Relaxed structures: Zn2SeTe

In Zn2SeTe, one Se atom in 8 (site 1 of 2) was replaced by P, As or I. All runs used one cell of 32 atoms, in which the atoms and the lattice relaxed.

Zn2SeTe (P1), relaxed in r2SCAN:
32
Lattice="-5.6273 -2.0864 -7.0936 -6.9026 6.2582 0.001 8.1782 2.0862 -7.0954" pbc="T T T"
Te -3.65 4.172 -12.78
Zn -1.043 4.172 -12.407
Te -0.478 2.086 -10.931
Zn 2.097 2.087 -10.413
Zn -4.805 4.172 -10.412
Se -4.266 2.086 -9.16
Se 2.637 4.172 -9.161
Se -4.266 6.258 -9.16
Zn -1.851 2.086 -8.671
Zn -8.753 4.172 -8.67
Zn -1.851 6.258 -8.671
Se -1.175 0 -7.481
Se -8.078 2.086 -7.48
Se 5.728 2.086 -7.482
Se -1.175 4.172 -7.481
Zn 1.269 0 -7.098
Zn -5.633 2.086 -7.097
Zn 8.172 2.086 -7.099
Zn 1.269 4.172 -7.098
Te -4.925 0 -5.685
Te 1.977 2.086 -5.686
Te -4.925 4.172 -5.685
Zn -2.318 0 -5.312
Zn 4.584 2.086 -5.313
Zn -2.318 4.172 -5.312
Te -1.753 2.086 -3.836
Te -8.656 4.172 -3.835
Te -1.753 6.258 -3.836
Zn 0.822 2.087 -3.318
Zn -6.081 4.173 -3.317
Se -5.541 6.258 -2.065
Zn -3.126 2.086 -1.576

Zn2SeTe (started in P1), relaxed in r2SCAN+rVV10:
{"group": "Cm", "cell": {"a": 13.738, "b": 4.152, "c": 7.172, "beta": 100.22}, "sites": [["Se", "2a", 0.0716, 0, 0.7088], ["Se", "2a", 0.3173, 0.5, 0.9451], ["Te", "2a", 0.0691, 0.5, 0.1985], ["Te", "2a", 0.3231, 0, 0.4594], ["Zn", "2a", 0.0165, 0.5, 0.5325], ["Zn", "2a", 0.2529, 0, 0.7779], ["Zn", "2a", 0.2629, 0.5, 0.251], ["Zn", "2a", 0.4993, 0.5, 0.9993]]}

P substituting for Se (site 1 of 2) in Zn2SeTe (P1), 1 in 8, relaxed in r2SCAN:
32
Lattice="-5.6373 -2.0677 -7.1101 -6.904 6.1963 -0.0058 8.1622 2.0537 -7.0835" pbc="T T T"
Te -3.654 4.123 -12.771
Zn -1.005 4.126 -12.555
Te -0.5 2.074 -10.942
Zn 2.076 2.056 -10.422
Zn -4.837 4.106 -10.419
Se 2.633 4.115 -9.157
Se -4.284 6.183 -9.162
Se -4.279 2.055 -9.146
Zn -1.867 2.049 -8.68
Zn -1.868 6.197 -8.676
Zn -8.749 3.987 -8.599
Se -1.183 -0.026 -7.501
P -8.08 2.059 -7.495
Se 5.711 2.071 -7.486
Se -1.183 4.123 -7.481
Zn -5.805 2.062 -7.153
Zn 1.26 4.139 -7.118
Zn -5.658 6.177 -7.106
Te -4.924 0.013 -5.701
Te 1.972 2.06 -5.675
Te -4.924 4.1 -5.69
Zn -2.324 -0.007 -5.339
Zn 4.579 2.064 -5.324
Zn -2.325 4.126 -5.316
Te -8.666 4.109 -3.852
Te -1.767 2.052 -3.822
Te -1.774 6.196 -3.813
Zn 0.807 2.067 -3.306
Zn -6.091 4.134 -3.324
Se -5.535 6.196 -2.064
Zn -3.104 2.207 -1.502
Zn -0.017 0.002 -0.018

P substituting for Se (site 1 of 2) in Zn2SeTe (P1), 1 in 8, relaxed in PBEsol:
32
Lattice="-5.6005 -2.0522 -7.0563 -6.8558 6.1542 -0.0095 8.1051 2.044 -7.0286" pbc="T T T"
Te -3.628 4.101 -12.675
Zn -1.003 4.1 -12.458
Te -0.501 2.067 -10.861
Zn 2.058 2.046 -10.345
Zn -4.807 4.082 -10.341
Se -4.252 2.045 -9.076
Se 2.614 4.091 -9.091
Se -4.256 6.146 -9.097
Zn -1.854 2.039 -8.613
Zn -1.857 6.158 -8.615
Zn -8.693 3.966 -8.538
Se -1.175 -0.025 -7.448
P -8.024 2.047 -7.444
Se 5.671 2.063 -7.434
Se -1.174 4.099 -7.427
Zn -5.761 2.049 -7.098
Zn 1.25 4.114 -7.064
Zn -5.619 6.136 -7.052
Te -4.888 0.017 -5.66
Te 1.957 2.049 -5.632
Te -4.888 4.071 -5.649
Zn -2.308 -0.006 -5.298
Zn 4.546 2.052 -5.283
Zn -2.307 4.101 -5.274
Te -1.757 2.039 -3.791
Te -8.607 4.079 -3.829
Te -1.764 6.158 -3.784
Zn 0.799 2.057 -3.281
Zn -6.05 4.107 -3.302
Se -5.496 6.156 -2.052
Zn -3.086 2.186 -1.492
Zn -0.018 0.002 -0.015

P substituting for Se (site 1 of 2) in Zn2SeTe (P1), 1 in 8, relaxed in r2SCAN+rVV10:
32
Lattice="-5.6104 -2.0561 -7.0759 -6.8685 6.166 -0.0091 8.1188 2.0459 -7.047" pbc="T T T"
Te -3.638 4.107 -12.71
Zn -1.003 4.108 -12.491
Te -0.501 2.068 -10.888
Zn 2.065 2.048 -10.371
Zn -4.813 4.089 -10.368
Se -4.259 2.048 -9.101
Se 2.618 4.096 -9.114
Se -4.265 6.155 -9.12
Zn -1.859 2.042 -8.636
Zn -8.709 3.972 -8.56
Zn -1.862 6.168 -8.635
Se -1.18 -0.024 -7.467
P -8.041 2.051 -7.463
Se 5.679 2.064 -7.452
Se -1.179 4.105 -7.447
Zn -5.775 2.053 -7.119
Zn 1.25 4.12 -7.085
Zn -5.633 6.147 -7.074
Te -4.899 0.015 -5.675
Te -4.899 4.081 -5.664
Te 1.959 2.052 -5.648
Zn -2.312 -0.007 -5.313
Zn 4.554 2.056 -5.298
Zn -2.312 4.107 -5.289
Te -1.759 2.042 -3.802
Te -8.622 4.089 -3.836
Te -1.766 6.169 -3.795
Zn 0.804 2.059 -3.289
Zn -6.058 4.115 -3.309
Se -5.506 6.168 -2.058
Zn -3.091 2.193 -1.495
Zn -0.019 0.002 -0.019

As substituting for Se (site 1 of 2) in Zn2SeTe (P1), 1 in 8, relaxed in r2SCAN:
32
Lattice="-5.6511 -2.0764 -7.1098 -6.918 6.228 -0.0098 8.1786 2.0686 -7.0822" pbc="T T T"
Te -3.686 4.148 -12.778
Zn -1.054 4.151 -12.486
Te -0.501 2.075 -10.944
Zn 2.077 2.062 -10.426
Zn -4.851 4.136 -10.413
Se -4.27 2.072 -9.163
Se 2.618 4.132 -9.169
Se -4.289 6.219 -9.167
Zn -1.862 2.071 -8.677
Zn -1.872 6.224 -8.673
Zn -8.796 4.081 -8.629
Se -1.18 -0.005 -7.498
As -8.095 2.073 -7.506
Se 5.721 2.07 -7.484
Se -1.186 4.148 -7.481
Zn -5.739 2.074 -7.137
Zn 1.26 4.156 -7.116
Zn -5.664 6.211 -7.106
Te -4.923 0.002 -5.7
Te 1.971 2.074 -5.681
Te -4.925 4.138 -5.689
Zn -2.323 -0.011 -5.334
Zn 4.58 2.075 -5.324
Zn -2.326 4.157 -5.309
Te -1.772 2.065 -3.836
Te -8.679 4.139 -3.847
Te -1.772 6.238 -3.822
Zn 0.8 2.087 -3.312
Zn -6.1 4.154 -3.327
Se -5.564 6.239 -2.078
Zn -3.137 2.149 -1.533
Zn -0.017 0.004 -0.014

As substituting for Se (site 1 of 2) in Zn2SeTe (P1), 1 in 8, relaxed in PBEsol:
32
Lattice="-5.615 -2.0609 -7.0645 -6.8711 6.1819 -0.012 8.1205 2.053 -7.0323" pbc="T T T"
Te -3.663 4.119 -12.692
Zn -1.053 4.12 -12.401
Te -0.505 2.061 -10.871
Zn 2.056 2.046 -10.359
Zn -4.823 4.106 -10.344
Se -4.245 2.057 -9.102
Se 2.597 4.1 -9.109
Se -4.265 6.173 -9.108
Zn -1.85 2.056 -8.618
Zn -8.744 4.054 -8.578
Zn -1.864 6.178 -8.615
Se -1.174 -0.008 -7.452
As -8.039 2.057 -7.461
Se 5.68 2.056 -7.435
Se -1.179 4.118 -7.431
Zn -5.694 2.058 -7.089
Zn 1.25 4.126 -7.067
Zn -5.628 6.164 -7.06
Te -4.887 0.003 -5.663
Te -4.89 4.105 -5.651
Te 1.956 2.058 -5.641
Zn -2.306 -0.013 -5.299
Zn 4.546 2.059 -5.288
Zn -2.309 4.128 -5.273
Te -1.764 2.049 -3.809
Te -8.622 4.106 -3.823
Te -1.764 6.194 -3.793
Zn 0.791 2.073 -3.291
Zn -6.061 4.123 -3.307
Se -5.529 6.193 -2.068
Zn -3.119 2.128 -1.529
Zn -0.018 0.005 -0.013

As substituting for Se (site 1 of 2) in Zn2SeTe (P1), 1 in 8, relaxed in r2SCAN+rVV10:
32
Lattice="-5.6228 -2.0675 -7.0791 -6.8804 6.2005 -0.0119 8.1286 2.0558 -7.0433" pbc="T T T"
Te -3.672 4.127 -12.72
Zn -1.052 4.132 -12.421
Te -0.507 2.064 -10.891
Zn 2.06 2.049 -10.375
Zn -4.826 4.116 -10.362
Se -4.253 2.061 -9.12
Se 2.598 4.108 -9.125
Se -4.272 6.188 -9.125
Zn -1.856 2.061 -8.633
Zn -8.755 4.063 -8.591
Zn -1.869 6.194 -8.628
Se -1.18 -0.007 -7.466
As -8.056 2.062 -7.477
Se 5.683 2.058 -7.448
Se -1.185 4.128 -7.445
Zn -5.71 2.062 -7.101
Zn 1.248 4.135 -7.08
Zn -5.64 6.181 -7.074
Te -4.897 0 -5.676
Te 1.955 2.062 -5.654
Te -4.901 4.117 -5.664
Zn -2.31 -0.014 -5.308
Zn 4.55 2.064 -5.295
Zn -2.314 4.137 -5.281
Te -1.765 2.054 -3.818
Te -8.632 4.121 -3.83
Te -1.764 6.209 -3.802
Zn 0.795 2.078 -3.295
Zn -6.064 4.135 -3.311
Se -5.535 6.211 -2.072
Zn -3.122 2.137 -1.529
Zn -0.02 0.005 -0.016

I substituting for Se (site 1 of 2) in Zn2SeTe (P1), 1 in 8, relaxed in r2SCAN:
32
Lattice="-5.6881 -2.1046 -7.1527 -6.9669 6.3739 -0.025 8.2327 2.1304 -7.1353" pbc="T T T"
Te -3.775 4.272 -12.893
Zn -1.254 4.267 -12.238
Te -0.501 2.106 -11.017
Zn 2.088 2.128 -10.461
Zn -4.875 4.295 -10.464
Se -4.28 2.153 -9.288
Se -4.315 6.395 -9.254
Se 2.598 4.244 -9.24
Zn -8.933 4.577 -8.923
Zn -1.858 2.17 -8.732
Zn -1.889 6.353 -8.723
I -8.155 2.152 -7.56
Se -1.182 0.077 -7.527
Se 5.776 2.077 -7.516
Se -1.199 4.262 -7.539
Zn 1.288 0.027 -7.167
Zn -5.342 2.139 -7.104
Zn 1.254 4.234 -7.14
Te -4.964 -0.019 -5.719
Te 1.965 2.132 -5.735
Te -4.978 4.308 -5.735
Zn -2.345 -0.007 -5.355
Zn 4.576 2.126 -5.364
Zn -2.365 4.274 -5.363
Te -1.778 2.135 -3.924
Te -8.734 4.289 -3.866
Te -1.772 6.399 -3.917
Zn 0.811 2.131 -3.338
Zn -6.129 4.233 -3.337
Se -5.636 6.392 -2.13
Zn -3.24 1.809 -1.769
Zn -6.958 6.373 -0.033

I substituting for Se (site 1 of 2) in Zn2SeTe (P1), 1 in 8, relaxed in PBEsol:
32
Lattice="-5.6465 -2.0856 -7.103 -6.9146 6.3246 -0.0284 8.1686 2.1153 -7.0838" pbc="T T T"
Te -3.748 4.242 -12.806
Zn -1.237 4.238 -12.166
Te -0.499 2.092 -10.939
Zn 2.07 2.115 -10.387
Zn -4.839 4.264 -10.397
Se -4.255 2.138 -9.228
Se 2.575 4.218 -9.174
Se -4.284 6.349 -9.192
Zn -8.862 4.528 -8.854
Zn -1.85 2.154 -8.673
Zn -1.876 6.307 -8.664
Se -1.174 0.08 -7.474
I -8.092 2.139 -7.512
Se 5.731 2.063 -7.462
Se -1.191 4.231 -7.489
Zn 1.275 0.027 -7.116
Zn -5.326 2.124 -7.06
Zn 1.243 4.201 -7.088
Te -4.929 -0.016 -5.677
Te 1.95 2.115 -5.692
Te -4.943 4.277 -5.696
Zn -2.33 -0.004 -5.318
Zn 4.541 2.11 -5.324
Zn -2.348 4.24 -5.329
Te -1.765 2.122 -3.897
Te -1.758 6.348 -3.893
Te -8.667 4.261 -3.842
Zn 0.804 2.112 -3.316
Zn -6.084 4.202 -3.32
Se -5.597 6.339 -2.119
Zn -3.209 1.816 -1.745
Zn -6.907 6.324 -0.034

I substituting for Se (site 1 of 2) in Zn2SeTe (P1), 1 in 8, relaxed in r2SCAN+rVV10:
32
Lattice="-5.6539 -2.0917 -7.1076 -6.9291 6.3426 -0.0239 8.1902 2.1211 -7.0969" pbc="T T T"
Te -3.749 4.255 -12.818
Zn -1.237 4.249 -12.171
Te -0.491 2.098 -10.951
Zn 2.085 2.12 -10.397
Zn -4.839 4.275 -10.4
Se -4.255 2.144 -9.235
Se 2.586 4.228 -9.186
Se -4.286 6.366 -9.199
Zn -8.879 4.551 -8.864
Zn -1.846 2.16 -8.681
Zn -1.875 6.323 -8.673
Se -1.174 0.08 -7.482
I -8.109 2.144 -7.517
Se 5.747 2.068 -7.475
Se -1.192 4.243 -7.498
Zn 1.281 0.029 -7.126
Zn -5.324 2.131 -7.064
Zn 1.246 4.214 -7.1
Te -4.938 -0.016 -5.682
Te 1.956 2.123 -5.702
Te -4.952 4.289 -5.7
Zn -2.33 -0.005 -5.322
Zn 4.554 2.116 -5.334
Zn -2.351 4.254 -5.333
Te -1.765 2.128 -3.9
Te -1.758 6.367 -3.894
Te -8.682 4.271 -3.84
Zn 0.811 2.119 -3.317
Zn -6.091 4.213 -3.314
Se -5.606 6.359 -2.117
Zn -3.219 1.806 -1.754
Zn -6.923 6.342 -0.032
